Relaxed structures from a DFT study of W on Ti's site in Pb2ZrTiO6 (R3m)

They can include metastable forms and reference structures, such as a clean host or a free molecule. Learned potentials proposed many of the starting structures, and made any amorphous part.

A periodic cell (O36Pb12Ti5WZr6, charge +2), relaxed in r2SCAN:
60
Lattice="5.7339 -6.621 -4.7477 -2.867 8.2762 -4.7477 5.7339 6.621 4.7477" pbc="T T T"
O 4.19 2.425 -7.568
W 2.869 1.65 -6.287
O 5.733 -1.651 -5.306
O 4.244 0.862 -5.311
O 2.863 3.242 -5.311
O 1.43 5.8 -5.309
O 4.309 5.789 -5.297
O 7.162 5.793 -5.281
Pb 5.824 3.373 -4.785
Zr 5.761 0.032 -3.885
Zr 2.866 4.951 -3.911
Zr 8.606 4.994 -3.853
O 4.248 -0.911 -2.874
O 7.205 -0.922 -2.852
O 5.708 1.77 -2.86
O 1.328 4.137 -2.862
O 4.402 4.147 -2.863
O 7.097 4.086 -2.854
O 2.862 6.689 -2.859
O 1.513 9.027 -2.856
O 4.211 9.041 -2.853
O 8.609 6.759 -2.821
O 7.278 9.033 -2.813
Pb 5.748 -3.062 -2.525
Pb 0.205 6.534 -2.496
Pb 5.542 6.491 -2.497
Pb 2.865 1.635 -2.412
Pb 8.63 1.703 -2.435
Ti 2.858 -1.657 -1.498
Ti 8.622 -1.651 -1.486
Ti 0.006 3.31 -1.498
Ti 5.738 3.288 -1.492
Ti 2.877 8.31 -1.49
O 2.834 0.01 -0.568
O 8.614 0.004 -0.553
O 5.724 4.972 -0.561
O 1.434 7.449 -0.559
O 4.311 7.458 -0.563
O 7.236 7.481 -0.558
O 1.418 2.462 -0.545
O 4.301 2.476 -0.542
O 7.167 2.485 -0.535
O 10.053 2.463 -0.538
O 2.867 9.941 -0.541
O 4.301 12.421 -0.541
Pb 5.736 0.029 -0.054
Pb 2.879 4.947 -0.043
Pb 8.593 4.888 -0.035
Pb 5.651 9.956 -0.029
Zr 8.602 1.63 0.89
Zr 2.879 1.657 0.895
Zr 5.715 6.608 0.865
O 2.885 3.413 1.884
O 8.578 3.401 1.88
O 7.245 5.747 1.887
O 4.222 5.757 1.912
O 5.752 8.366 1.889
O 4.36 10.679 1.893
Pb 5.754 3.343 2.301
Pb 5.762 6.679 4.561

A periodic cell (O36Pb12Ti5WZr6, atomic moments summing to 1.8 μB), relaxed in r2SCAN:
60
Lattice="5.7339 -6.621 -4.7477 -2.867 8.2762 -4.7477 5.7339 6.621 4.7477" pbc="T T T"
O 4.232 2.432 -7.6
W 2.859 1.659 -6.322
O 5.751 -1.682 -5.288
O 1.42 5.77 -5.289
O 4.305 5.8 -5.305
O 7.155 5.769 -5.305
O 4.291 0.753 -5.234
O 2.904 3.293 -5.248
Pb 5.758 3.368 -4.785
Zr 5.718 0.034 -3.897
Zr 2.864 4.942 -3.914
Zr 8.604 5 -3.881
O 7.214 -0.928 -2.859
O 5.719 1.77 -2.853
O 7.098 4.086 -2.86
O 2.865 6.713 -2.875
O 1.51 9.04 -2.856
O 4.195 9.068 -2.863
O 4.258 -0.931 -2.826
O 1.343 4.108 -2.839
O 4.423 4.169 -2.841
O 8.6 6.712 -2.829
O 7.227 9.094 -2.832
Pb 5.758 -3.084 -2.51
Pb 8.624 1.707 -2.45
Pb 5.613 6.511 -2.475
Pb 2.861 1.625 -2.436
Pb 0.108 6.598 -2.448
Ti 2.861 -1.662 -1.515
Ti 8.625 -1.64 -1.507
Ti 0.003 3.328 -1.536
Ti 5.735 3.291 -1.505
Ti 2.877 8.289 -1.511
O 2.867 0.002 -0.565
O 8.6 0.003 -0.556
O 1.404 2.411 -0.562
O 10.058 2.424 -0.557
O 4.3 2.483 -0.559
O 7.171 2.483 -0.565
O 1.446 7.43 -0.559
O 4.296 7.43 -0.571
O 2.873 9.926 -0.556
O 5.749 4.965 -0.549
O 7.217 7.392 -0.471
O 4.326 12.359 -0.538
Pb 0.006 0.198 -0.183
Pb 5.696 9.981 -0.061
Pb 5.741 0.007 -0.037
Pb 2.874 4.997 -0.026
Pb 8.587 4.994 -0.036
Zr 2.874 1.66 0.871
Zr 8.604 1.659 0.875
Zr 5.747 6.629 0.852
O 2.874 3.409 1.876
O 8.565 3.412 1.885
O 7.231 5.742 1.94
O 4.204 5.759 1.896
O 5.733 8.362 1.894
O 4.366 10.684 1.901
Pb 5.76 3.312 2.299

A periodic cell (O36Pb12Ti5WZr6, charge -2), relaxed in r2SCAN:
60
Lattice="5.7339 -6.621 -4.7477 -2.867 8.2762 -4.7477 5.7339 6.621 4.7477" pbc="T T T"
O 4.293 2.288 -7.578
O 1.564 2.572 -7.56
W 2.861 1.655 -6.33
O 5.921 -1.65 -5.298
O 3.054 3.302 -5.283
O 7.042 5.651 -5.255
O 4.194 5.945 -5.305
O 4.211 0.678 -5.212
O 1.303 5.628 -5.243
Pb 5.778 3.36 -4.829
Zr 5.687 0.029 -3.922
Zr 2.855 4.945 -3.947
Zr 8.591 5.023 -3.913
O 7.328 -0.74 -2.883
O 1.458 3.905 -2.865
O 7.202 3.917 -2.863
O -1.256 4.213 -2.874
O 4.296 8.87 -2.874
O 1.591 9.198 -2.859
O 4.345 -1.061 -2.814
O 5.594 1.754 -2.842
O 4.501 4.298 -2.845
O 2.693 6.681 -2.85
O 8.466 6.682 -2.742
Pb 5.756 -3.153 -2.511
Pb 2.815 1.672 -2.47
Pb 8.508 1.717 -2.468
Pb 0.077 6.608 -2.464
Pb 5.575 6.583 -2.502
Ti -0.014 3.341 -1.582
Ti 2.851 -1.64 -1.541
Ti 8.606 -1.634 -1.55
Ti 5.705 3.314 -1.541
Ti 2.859 8.299 -1.547
O 8.776 0.012 -0.565
O 3.019 0.017 -0.549
O 1.333 2.293 -0.547
O 7.078 2.325 -0.538
O 4.222 2.617 -0.536
O 9.995 2.556 -0.521
O 5.956 4.968 -0.55
O 4.209 7.267 -0.546
O 1.353 7.583 -0.545
O 7.153 7.578 -0.452
O 3.03 9.934 -0.539
O 4.225 12.494 -0.541
Pb 5.723 0.064 -0.089
Pb 2.838 5.023 -0.076
Pb 8.536 4.985 -0.077
Pb 5.678 10.073 -0.131
Zr 2.848 1.657 0.847
Zr 5.735 6.65 0.809
Zr 8.612 1.657 0.852
O 2.675 3.394 1.892
O 8.427 3.394 1.902
O 4.326 5.559 1.892
O 7.316 5.859 1.908
O 5.581 8.294 1.971
Pb 5.734 3.382 2.288
Pb 5.668 6.871 4.434

A periodic cell (O36Pb12Ti5WZr6, charge -2, atomic moments summing to 3.5 μB), relaxed in r2SCAN:
60
Lattice="5.7339 -6.621 -4.7477 -2.867 8.2762 -4.7477 5.7339 6.621 4.7477" pbc="T T T"
O 4.334 2.307 -7.573
O 1.587 2.582 -7.595
W 2.872 1.645 -6.337
O 5.904 -1.662 -5.278
O 1.305 5.632 -5.252
O 7.067 5.602 -5.276
O 4.205 5.963 -5.269
O 4.207 0.678 -5.2
O 3.027 3.329 -5.218
Pb 5.785 3.342 -4.83
Pb 0.016 3.403 -4.84
Zr 5.717 0.024 -3.909
Zr 2.886 4.943 -3.934
Zr 8.6 5.01 -3.905
O 1.61 -0.732 -2.856
O 7.332 -0.74 -2.861
O 7.196 3.892 -2.863
O -1.259 4.2 -2.877
O 4.324 8.85 -2.866
O 1.591 9.188 -2.851
O 4.343 -1.077 -2.827
O 5.562 1.74 -2.828
O 1.437 3.941 -2.834
O 4.483 4.279 -2.821
O 8.438 6.642 -2.78
O 2.649 6.688 -2.843
Pb 5.77 -3.186 -2.475
Pb 2.878 1.7 -2.465
Pb 8.568 1.723 -2.466
Pb 0.123 6.614 -2.472
Pb 5.653 6.604 -2.47
Ti -0.006 3.341 -1.555
Ti 2.858 -1.641 -1.524
Ti 8.611 -1.631 -1.539
Ti 5.741 3.323 -1.534
Ti 2.873 8.306 -1.536
O 8.804 0.009 -0.557
O 4.218 12.514 -0.561
O 3.022 -0.001 -0.546
O 1.326 2.287 -0.538
O 7.092 2.292 -0.534
O 4.22 2.598 -0.53
O 9.981 2.575 -0.516
O 5.936 4.938 -0.517
O 4.209 7.224 -0.545
O 1.347 7.564 -0.522
O 7.062 7.587 -0.488
O 3.031 9.908 -0.526
Pb 5.735 0.051 -0.081
Pb 2.876 5.024 -0.075
Pb 8.584 4.995 -0.077
Zr 5.745 6.656 0.826
Zr 2.869 1.667 0.853
Zr 8.597 1.666 0.855
O 2.675 3.404 1.901
O 8.411 3.403 1.887
O 4.352 5.548 1.901
O 5.552 8.317 1.967
Pb 5.718 3.391 2.277
Pb 5.699 6.817 4.506

A periodic cell (O36Pb12Ti5WZr6, charge -4), relaxed in r2SCAN:
60
Lattice="5.7339 -6.621 -4.7477 -2.867 8.2762 -4.7477 5.7339 6.621 4.7477" pbc="T T T"
O 4.32 2.277 -7.561
O 1.586 2.559 -7.565
W 2.868 1.651 -6.326
O 5.913 -1.651 -5.285
O 7.033 5.618 -5.266
O 4.183 5.983 -5.305
O 4.182 0.682 -5.186
O 3.035 3.31 -5.196
O 1.297 5.613 -5.239
Pb 5.814 3.343 -4.846
Zr 5.718 0.022 -3.952
Zr 2.875 4.954 -3.963
Zr 8.601 5.031 -3.938
O 4.371 -1.13 -2.863
O 1.617 -0.759 -2.873
O 7.344 -0.743 -2.897
O -1.244 4.257 -2.881
O 4.32 8.85 -2.882
O 1.611 9.231 -2.876
O 5.536 1.729 -2.824
O 1.461 3.942 -2.817
O 7.199 3.914 -2.839
O 4.507 4.32 -2.833
O 2.635 6.69 -2.806
O 8.444 6.674 -2.734
Pb 5.782 -3.178 -2.514
Pb 2.887 1.702 -2.48
Pb 8.583 1.708 -2.485
Pb 0.118 6.564 -2.502
Pb 5.646 6.578 -2.48
Ti 2.863 -1.658 -1.571
Ti 8.602 -1.65 -1.589
Ti -0.001 3.329 -1.6
Ti 5.743 3.317 -1.573
Ti 2.868 8.29 -1.569
O 3.038 -0.016 -0.554
O 8.809 0.003 -0.59
O 1.303 2.244 -0.551
O 4.172 2.612 -0.571
O 4.201 12.551 -0.568
O 7.064 2.269 -0.535
O 9.951 2.587 -0.54
O 5.927 4.947 -0.515
O 4.193 7.258 -0.53
O 1.32 7.65 -0.516
O 3.04 9.952 -0.528
O 7.088 7.621 -0.437
Pb 5.743 0.081 -0.113
Pb 2.909 4.979 -0.095
Pb 8.605 4.967 -0.084
Pb 5.719 10.029 -0.109
Zr 2.837 1.624 0.821
Zr 8.634 1.633 0.82
Zr 5.759 6.645 0.799
O 2.635 3.366 1.883
O 8.411 3.357 1.891
O 4.343 5.506 1.867
O 5.514 8.322 1.954
Pb 5.753 3.347 2.26
Pb 5.719 6.755 4.42

A periodic cell (O36Pb12Ti5WZr6, charge +1, atomic moments summing to 0.9 μB), relaxed in r2SCAN:
60
Lattice="5.7339 -6.621 -4.7477 -2.867 8.2762 -4.7477 5.7339 6.621 4.7477" pbc="T T T"
O 4.205 2.426 -7.573
W 2.858 1.644 -6.298
O 5.758 -1.673 -5.293
O 4.356 0.864 -5.273
O 2.957 3.307 -5.257
O 1.433 5.821 -5.288
O 4.319 5.809 -5.283
O 7.173 5.797 -5.297
Pb 5.74 3.339 -4.784
Zr 5.733 0.037 -3.883
Zr 2.853 4.925 -3.912
Zr 8.595 4.985 -3.868
O 4.25 -0.9 -2.852
O 7.219 -0.932 -2.856
O 2.918 6.701 -2.863
O 4.209 9.066 -2.858
O 5.754 1.77 -2.83
O 1.342 4.122 -2.839
O 7.115 4.084 -2.845
O 4.433 4.17 -2.835
O 8.651 6.722 -2.845
O 1.505 9.013 -2.845
O 7.267 9.088 -2.823
Pb 5.759 -3.106 -2.501
Pb 5.524 6.476 -2.529
Pb 0.127 6.563 -2.455
Pb 2.83 1.609 -2.424
Pb 8.591 1.722 -2.439
Ti 2.864 -1.662 -1.504
Ti 8.618 -1.643 -1.495
Ti 0.005 3.308 -1.504
Ti 5.733 3.294 -1.49
Ti 2.881 8.294 -1.502
O 2.837 0.013 -0.568
O 8.607 0.007 -0.553
O 10.05 2.459 -0.551
O 5.771 4.985 -0.557
O 4.342 7.466 -0.571
O 2.895 9.934 -0.557
O 4.309 12.413 -0.554
O 1.419 2.447 -0.544
O 4.31 2.487 -0.531
O 7.187 2.507 -0.539
O 1.477 7.418 -0.546
O 7.274 7.468 -0.53
Pb 5.747 -0.012 -0.042
Pb 8.579 4.906 -0.033
Pb 2.831 4.959 -0.037
Pb 5.652 9.946 -0.033
Zr 8.608 1.641 0.887
Zr 2.885 1.654 0.884
Zr 5.704 6.602 0.866
O 2.877 3.398 1.893
O 8.582 3.419 1.885
O 4.222 5.752 1.909
O 7.254 5.765 1.888
O 5.781 8.364 1.879
O 4.377 10.672 1.886
Pb 5.754 3.322 2.299
Pb 5.743 6.671 4.588

A periodic cell (O36Pb12Ti5WZr6, charge +2), relaxed in r2SCAN:
60
Lattice="5.7339 -6.621 -4.7477 -2.867 8.2762 -4.7477 5.7339 6.621 4.7477" pbc="T T T"
O 4.133 2.444 -7.517
W 2.84 1.638 -6.274
O 2.798 3.239 -5.271
O 4.286 5.731 -5.256
O 5.545 -1.67 -5.236
O 4.221 0.912 -5.24
O 1.37 5.829 -5.223
O 7.119 5.776 -5.246
Pb 2.994 -1.772 -4.838
Pb 5.779 3.409 -4.785
Zr 5.77 0.008 -3.868
Zr 2.838 4.932 -3.893
Zr 8.563 5.035 -3.852
O 7.114 -0.979 -2.783
O 4.095 -0.795 -2.839
O 5.6 1.729 -2.793
O 1.245 4.138 -2.795
O 4.327 4.08 -2.837
O 7.046 4.073 -2.807
O 2.873 6.665 -2.829
O 1.429 8.935 -2.791
O 4.166 9.056 -2.809
O 8.612 6.704 -2.694
O 7.184 8.983 -2.709
Pb 5.97 -3.189 -2.552
Pb 3.084 1.62 -2.493
Pb 8.723 1.78 -2.483
Pb 5.518 6.549 -2.461
Pb 0.223 6.642 -2.514
Ti 2.901 -1.675 -1.501
Ti 8.632 -1.627 -1.463
Ti 0.01 3.336 -1.489
Ti 5.757 3.3 -1.469
Ti 2.854 8.332 -1.459
O 2.679 -0.005 -0.513
O 8.469 -0.03 -0.479
O 4.233 2.466 -0.514
O 7.087 2.489 -0.459
O 9.933 2.502 -0.501
O 5.594 4.959 -0.517
O 1.416 7.375 -0.52
O 7.215 7.446 -0.47
O 4.279 7.456 -0.522
O 2.807 9.896 -0.468
O 4.316 12.307 -0.487
Pb 0.211 0.151 -0.392
O 1.277 2.451 -0.417
Pb 5.852 -0.011 -0.067
Pb 2.966 4.973 -0.058
Pb 5.608 10.043 -0.052
Zr 2.918 1.646 0.895
Zr 8.63 1.616 0.907
Zr 5.728 6.628 0.878
O 2.747 3.374 1.932
O 8.511 3.402 1.925
O 4.131 5.743 1.914
O 4.261 10.596 1.911
O 7.042 5.658 2.049
O 5.626 8.288 2.046
Pb 5.882 3.421 2.267

A periodic cell (O78Pb26Ti12WZr13, charge +2), relaxed in r2SCAN:
130
Lattice="11.4679 -3.3105 4.7477 8.6009 1.6552 -9.4954 2.867 8.2762 9.4954" pbc="T T T"
O 9.925 2.416 -7.603
W 8.603 1.653 -6.309
O 12.897 0.82 -5.332
O 15.78 0.821 -5.318
O 7.228 0.86 -5.34
O 9.986 0.862 -5.344
O 8.608 3.243 -5.342
Pb 11.548 3.352 -4.773
Zr 11.5 -0.012 -3.871
Zr 17.201 -0.001 -3.869
Zr 8.605 4.989 -3.868
O 12.988 -0.898 -2.872
O 15.682 -0.876 -2.881
O 11.478 1.749 -2.884
O 17.199 1.748 -2.878
O 5.731 1.755 -2.892
O 7.082 4.094 -2.887
O 10.125 4.086 -2.888
O 12.828 4.091 -2.875
O 18.749 -0.891 -2.848
Pb 8.605 1.657 -2.431
Pb 14.336 1.664 -2.439
Pb 11.473 6.623 -2.441
Ti 14.342 -1.649 -1.497
Ti 5.74 3.297 -1.513
Ti 11.461 3.309 -1.506
Ti 17.199 3.303 -1.498
O 2.832 0.002 -0.566
O 8.605 0.011 -0.581
O 14.347 -0.002 -0.565
O 4.29 2.476 -0.576
O 7.163 2.473 -0.576
O 10.03 2.486 -0.57
O 12.899 2.483 -0.573
O 15.774 2.472 -0.566
O 18.648 2.467 -0.582
O 11.465 4.972 -0.57
O 17.214 4.963 -0.575
O 10.052 7.467 -0.567
O 12.886 7.467 -0.564
Pb 5.745 0.002 -0.044
Pb 11.458 0.003 -0.037
Pb 17.133 0.044 -0.029
Pb 8.607 4.959 -0.046
Pb 14.327 4.974 -0.042
Zr 2.879 1.651 0.874
Zr 8.599 1.655 0.882
Zr 14.316 1.669 0.881
Zr 11.466 6.621 0.873
O 11.467 -1.568 1.883
O 4.388 0.779 1.873
O 7.08 0.762 1.876
O 10.114 0.77 1.88
O 12.81 0.777 1.884
O 15.847 0.78 1.868
O 2.873 3.4 1.868
O 8.587 3.418 1.874
O 14.341 3.425 1.873
O 20.082 3.407 1.882
O 9.951 5.742 1.866
O 12.979 5.741 1.866
O 18.736 5.741 1.879
O 7.263 5.79 1.871
O 15.669 5.793 1.867
O 11.47 8.402 1.902
Pb 8.416 8.161 2.237
Pb 14.533 8.175 2.238
Pb 8.62 -1.654 2.309
Pb 14.333 -1.648 2.304
Pb 5.733 3.3 2.312
Pb 11.467 3.318 2.299
Pb 17.214 3.3 2.306
Ti 5.747 0.002 3.247
Ti 11.468 -0.001 3.244
Ti 8.603 4.963 3.242
Ti 14.331 4.966 3.24
Ti 20.076 4.971 3.253
O 10.046 -0.858 4.181
O 12.886 -0.856 4.184
O 11.465 1.649 4.179
O 17.199 1.65 4.167
O 5.735 1.652 4.183
O 4.296 4.125 4.183
O 7.161 4.146 4.168
O 10.034 4.147 4.18
O 12.897 4.148 4.178
O 15.772 4.148 4.167
O 18.642 4.14 4.181
O 8.606 6.638 4.16
O 14.328 6.638 4.157
O 20.093 6.622 4.186
Pb 8.6 1.646 4.713
Pb 14.331 1.63 4.7
Pb 5.715 6.617 4.714
Pb 11.471 6.563 4.714
Pb 17.226 6.61 4.701
Zr 5.759 3.324 5.633
Zr 11.469 3.32 5.607
Zr 17.173 3.291 5.6
Zr 8.576 8.264 5.625
O 7.274 2.437 6.624
O 9.985 2.389 6.624
O 12.953 2.383 6.619
O 15.664 2.43 6.618
O 5.736 5.072 6.631
O 11.47 5.067 6.615
O 17.254 5.051 6.617
O 4.376 7.401 6.629
O 7.08 7.405 6.632
O 10.12 7.403 6.601
O 12.819 7.405 6.599
Pb 11.474 0.199 6.994
Pb 8.603 4.98 7.06
Pb 14.339 4.977 7.053
Ti 14.343 1.649 7.993
Ti 5.729 6.621 8.001
Ti 11.473 6.636 7.982
O 12.893 0.809 8.909
O 14.328 3.307 8.913
O 7.165 5.798 8.928
O 10.036 5.804 8.916
O 12.908 5.8 8.907
O 15.776 5.781 8.91
O 18.654 5.791 8.91
Pb 11.496 3.324 9.457
Zr 8.634 4.949 10.353
Zr 14.338 4.969 10.355
O 12.827 4.096 11.377
O 8.562 6.707 11.371
Pb 14.35 4.988 14.049

A periodic cell (O78Pb26Ti12WZr13, atomic moments summing to 1.8 μB), relaxed in r2SCAN:
130
Lattice="11.4679 -3.3105 4.7477 8.6009 1.6552 -9.4954 2.867 8.2762 9.4954" pbc="T T T"
O 9.965 2.425 -7.603
W 8.587 1.685 -6.327
O 7.199 0.787 -5.28
O 12.928 0.828 -5.297
O 15.78 0.852 -5.325
O 8.658 3.327 -5.279
O 10.057 0.807 -5.238
Pb 11.464 3.327 -4.762
Zr 11.453 0.03 -3.873
Zr 17.187 0.024 -3.877
Zr 8.605 4.98 -3.877
O 12.983 -0.886 -2.858
O 15.67 -0.857 -2.868
O 5.732 1.773 -2.876
O 17.191 1.784 -2.872
O 7.083 4.105 -2.874
O 12.826 4.108 -2.86
O 18.688 -0.831 -2.845
O 11.495 1.773 -2.838
O 10.136 4.127 -2.847
Pb 8.604 1.666 -2.432
Pb 14.312 1.673 -2.429
Pb 11.46 6.635 -2.428
Ti 14.328 -1.624 -1.505
Ti 5.739 3.322 -1.503
Ti 11.465 3.331 -1.495
Ti 17.188 3.326 -1.502
O 2.85 0.023 -0.569
O 8.601 0.024 -0.566
O 14.338 0.02 -0.56
O 4.294 2.494 -0.572
O 7.167 2.494 -0.573
O 10.031 2.504 -0.563
O 12.91 2.506 -0.552
O 15.769 2.491 -0.566
O 18.637 2.513 -0.567
O 17.198 4.989 -0.569
O 10.041 7.468 -0.561
O 12.896 7.468 -0.564
O 11.483 4.987 -0.546
Pb 5.739 0.007 -0.028
Pb 11.463 0.017 -0.028
Pb 17.172 0.041 -0.027
Pb 8.61 4.99 -0.031
Pb 14.318 4.986 -0.028
Zr 2.87 1.676 0.871
Zr 8.6 1.675 0.878
Zr 14.327 1.677 0.883
Zr 11.466 6.648 0.874
Zr 17.204 6.63 0.878
O 11.466 -1.551 1.886
O 4.387 0.791 1.882
O 7.084 0.793 1.876
O 10.116 0.791 1.88
O 12.817 0.788 1.886
O 15.857 0.791 1.871
O 2.867 3.419 1.879
O 8.592 3.434 1.874
O 14.341 3.426 1.881
O 20.076 3.426 1.882
O 7.258 5.786 1.876
O 9.95 5.767 1.881
O 12.985 5.762 1.894
O 15.674 5.771 1.881
O 18.722 5.758 1.883
O 11.49 8.395 1.902
Pb 8.592 -1.637 2.315
Pb 14.342 -1.644 2.31
Pb 5.732 3.321 2.321
Pb 11.471 3.343 2.311
Pb 17.212 3.326 2.314
Pb 8.479 8.236 2.29
Pb 14.393 8.258 2.333
Ti 5.732 0.026 3.245
Ti 11.466 0.025 3.243
Ti 8.6 4.979 3.246
Ti 14.331 4.979 3.247
Ti 20.069 4.976 3.25
O 10.052 -0.846 4.182
O 12.88 -0.846 4.187
O 5.739 1.68 4.181
O 11.465 1.668 4.183
O 17.206 1.667 4.177
O 10.028 4.147 4.177
O 12.901 4.138 4.18
O 15.774 4.138 4.174
O 18.636 4.145 4.183
O 4.297 4.154 4.179
O 7.158 4.155 4.169
O 8.583 6.638 4.175
O 14.366 6.619 4.198
O 20.09 6.638 4.184
Pb 11.438 -3.219 4.586
Pb 8.593 1.677 4.723
Pb 14.322 1.671 4.719
Pb 17.18 6.645 4.723
Pb 5.738 6.651 4.728
Pb 11.475 6.691 4.726
Zr 5.733 3.336 5.631
Zr 17.185 3.318 5.614
Zr 11.465 3.354 5.621
Zr 8.601 8.295 5.617
O 9.972 2.424 6.626
O 12.959 2.416 6.62
O 15.668 2.445 6.618
O 7.264 2.471 6.623
O 5.732 5.089 6.628
O 11.468 5.079 6.643
O 17.232 5.068 6.628
O 4.375 7.416 6.636
O 7.076 7.421 6.631
O 10.108 7.4 6.646
O 12.823 7.397 6.656
Pb 11.453 0.17 7.036
Pb 8.599 5.004 7.074
Pb 14.331 5.023 7.065
Ti 14.34 1.676 7.999
Ti 5.729 6.641 8
Ti 11.464 6.641 7.998
O 12.894 0.853 8.923
O 14.334 3.329 8.92
O 7.167 5.817 8.931
O 10.029 5.807 8.943
O 12.896 5.801 8.94
O 15.76 5.805 8.925
O 18.627 5.802 8.928
Pb 11.469 3.33 9.47
Zr 14.333 4.983 10.365
O 12.823 4.103 11.386
O 8.594 6.732 11.377

A periodic cell (O78Pb26Ti12WZr13, charge +1, atomic moments summing to 0.9 μB), relaxed in r2SCAN:
130
Lattice="11.4679 -3.3105 4.7477 8.6009 1.6552 -9.4954 2.867 8.2762 9.4954" pbc="T T T"
O 9.92 2.416 -7.605
W 8.579 1.643 -6.313
O 12.924 0.799 -5.313
O 15.783 0.829 -5.325
O 7.239 0.866 -5.315
O 10.088 0.887 -5.306
O 8.685 3.317 -5.296
Pb 11.452 3.302 -4.772
Zr 11.463 0.004 -3.876
Zr 17.193 -0.003 -3.873
Zr 8.599 4.952 -3.875
O 12.983 -0.901 -2.871
O 15.674 -0.875 -2.884
O 5.732 1.748 -2.894
O 17.186 1.759 -2.877
O 7.073 4.088 -2.876
O 12.825 4.089 -2.853
O 18.737 -0.837 -2.848
O 11.494 1.75 -2.846
O 10.134 4.107 -2.848
Pb 8.59 1.646 -2.434
Pb 14.314 1.666 -2.436
Pb 11.451 6.596 -2.438
Ti 14.328 -1.644 -1.503
Ti 5.731 3.293 -1.51
Ti 11.461 3.307 -1.496
Ti 17.187 3.302 -1.502
O 2.829 -0.002 -0.567
O 8.594 0.004 -0.579
O 14.342 -0.005 -0.565
O 4.283 2.469 -0.574
O 7.159 2.47 -0.579
O 10.023 2.483 -0.563
O 12.903 2.482 -0.553
O 15.766 2.47 -0.563
O 18.631 2.488 -0.568
O 11.473 4.966 -0.553
O 17.194 4.967 -0.574
O 10.042 7.46 -0.565
O 12.88 7.455 -0.566
Pb 5.733 -0.011 -0.033
Pb 11.451 0.004 -0.032
Pb 17.137 0.038 -0.029
Pb 8.606 4.957 -0.044
Pb 14.32 4.962 -0.037
Zr 2.867 1.649 0.872
Zr 8.592 1.654 0.88
Zr 14.313 1.66 0.884
Zr 11.459 6.616 0.876
Zr 17.209 6.608 0.868
O 11.462 -1.567 1.88
O 4.37 0.77 1.882
O 7.069 0.771 1.869
O 10.107 0.769 1.878
O 12.805 0.77 1.884
O 15.846 0.768 1.869
O 2.857 3.394 1.877
O 8.576 3.417 1.873
O 14.339 3.407 1.882
O 20.074 3.405 1.878
O 9.946 5.734 1.869
O 12.983 5.732 1.878
O 18.722 5.739 1.876
O 7.262 5.797 1.87
O 15.672 5.762 1.875
O 11.508 8.371 1.898
Pb 8.384 8.151 2.23
Pb 8.602 -1.662 2.309
Pb 14.314 -1.656 2.309
Pb 5.725 3.292 2.32
Pb 11.466 3.315 2.305
Pb 17.213 3.304 2.302
Pb 14.426 8.209 2.296
Ti 5.739 -0.003 3.247
Ti 11.459 -0.005 3.246
Ti 8.598 4.959 3.244
Ti 14.325 4.96 3.24
Ti 20.066 4.958 3.243
O 10.039 -0.857 4.177
O 12.883 -0.852 4.182
O 11.46 1.65 4.176
O 17.197 1.641 4.171
O 5.744 1.654 4.177
O 4.298 4.141 4.177
O 10.03 4.146 4.177
O 12.889 4.137 4.178
O 15.768 4.133 4.171
O 18.636 4.131 4.18
O 7.156 4.15 4.168
O 8.606 6.64 4.157
O 14.34 6.614 4.177
O 20.093 6.616 4.182
Pb 8.582 1.648 4.719
Pb 14.31 1.632 4.71
Pb 5.697 6.6 4.715
Pb 11.47 6.566 4.722
Pb 17.191 6.625 4.707
Zr 5.726 3.311 5.63
Zr 11.459 3.306 5.619
Zr 17.163 3.287 5.595
Zr 8.559 8.256 5.626
O 7.255 2.444 6.623
O 9.96 2.409 6.628
O 12.962 2.402 6.62
O 15.661 2.423 6.614
O 17.255 5.044 6.619
O 5.725 5.07 6.624
O 11.464 5.065 6.613
O 4.371 7.4 6.628
O 7.068 7.404 6.634
O 10.114 7.406 6.598
O 12.809 7.4 6.612
Pb 11.454 0.115 7.045
Pb 8.584 4.955 7.065
Pb 14.328 4.986 7.053
Ti 14.332 1.654 7.996
Ti 5.715 6.614 8.004
Ti 11.457 6.627 7.986
O 12.89 0.845 8.927
O 14.336 3.316 8.911
O 7.156 5.794 8.925
O 10.022 5.8 8.914
O 12.899 5.8 8.909
O 15.771 5.784 8.913
O 18.657 5.796 8.903
Pb 11.472 3.293 9.465
Zr 14.328 4.965 10.358
O 12.818 4.092 11.374
O 8.586 6.711 11.369
Pb 14.309 4.96 14.071

A periodic cell (O36Pb12Ti5WZr6, atomic moments summing to 1.8 μB), relaxed in r2SCAN:
60
Lattice="5.7339 -6.621 -4.7477 -2.867 8.2762 -4.7477 5.7339 6.621 4.7477" pbc="T T T"
O 4.297 2.354 -7.588
W 2.863 1.671 -6.279
O 5.741 -1.654 -5.224
O 4.232 0.731 -5.214
O 2.968 3.307 -5.184
O 1.322 5.702 -5.215
O 7.049 5.745 -5.186
O 4.225 5.925 -5.246
Pb 2.954 -1.656 -4.782
Pb 0.008 3.36 -4.758
Pb 5.759 3.4 -4.764
Zr 2.848 4.983 -3.878
Zr 5.735 0.058 -3.85
Zr 8.603 5.006 -3.832
O 4.243 -0.991 -2.804
O 7.194 -0.862 -2.805
O 5.55 1.777 -2.791
O 1.384 3.995 -2.776
O 7.1 4.034 -2.779
O 4.419 4.236 -2.824
O 2.749 6.708 -2.791
O 4.218 9.002 -2.822
O 1.512 9.082 -2.807
O 8.454 6.693 -2.73
O 7.251 9.153 -2.721
Pb 5.886 -3.085 -2.503
Pb 0.16 6.749 -2.461
Pb 8.761 1.675 -2.441
Pb 2.93 1.776 -2.438
Pb 5.647 6.507 -2.437
Ti 2.885 -1.639 -1.486
Ti 8.645 -1.622 -1.454
Ti 5.779 3.309 -1.462
Ti -0.001 3.369 -1.471
Ti 2.891 8.325 -1.468
O 2.83 0.002 -0.509
O 8.596 0.047 -0.518
O 1.317 2.388 -0.471
O 4.196 2.584 -0.538
O 9.931 2.61 -0.48
O 5.722 4.984 -0.498
O 4.215 7.386 -0.497
O 1.383 7.527 -0.497
O 2.92 9.951 -0.509
O 4.227 12.486 -0.485
O 7.039 2.435 -0.432
O 7.122 7.542 -0.359
Pb 0.274 0.09 -0.232
Pb 5.844 0.045 -0.021
Pb 2.927 5.041 -0.01
Zr 8.657 1.649 0.912
Zr 2.906 1.706 0.908
Zr 5.778 6.655 0.888
O 4.183 5.724 1.947
O 4.388 10.771 1.942
O 2.734 3.415 1.974
O 8.405 3.392 1.958
O 7.188 5.772 2.024
O 5.519 8.343 2.02
Pb 5.909 3.362 2.288
